Computed properties of PbSiGe2 (R3m)

The starting structure is that of SiGe (F-43m), with half of the Si replaced by Pb in one ordered arrangement.

We optimised the atoms and lattice with plane-wave PBEsol in GPAW, keeping the symmetry. For comparison we relaxed it with the machine-learned potential PET-MAD-S 1.6.

Computing times, on virtual CPUs of a shared server
Method | k-points | One run
PBEsol (GPAW) | 11×11×11 | 3.4 min on 2 CPUs
PET-MAD-S 1.6 | n/a | under 1 s on 1 CPU
One run is the wall time to compute the 4-atom cell from scratch, at fixed geometry with those k-points, plus any analysis of its bands, orbitals and charges, which differs between methods.

The density of states is a broadened average over interpolated bands, and can be 20% or more from the value at the Fermi level itself.

The crystal is trigonal (R3m). Its primitive cell in extended XYZ format, in Å:
4
Lattice="-4.1679 0 0 2.084 -3.6095 0 2.084 1.2032 6.9242" pbc="T T T"
Si 2.084 -1.203 3.467
Ge 2.084 -1.203 5.859
Ge 0 0 2.76
Pb 0 0 0.032

Property | Method and value
Formation energy (eV/atom) | PBEsol gives 0.229, PET-MAD-S 1.6 gives 0.217
Volume per atom (Å³) | PBEsol gives 26.04, PET-MAD-S 1.6 gives 26.46
Bulk modulus (GPa) | PET-MAD-S 1.6 gives 55
Density of states at E_F (states/eV per atom) | PBEsol gives 0.14

It has no band gap in PBEsol.

At 0 K, PET-MAD-S 1.6 finds no imaginary vibration in a supercell of 16 atoms. In PBEsol it is unstable against its elements.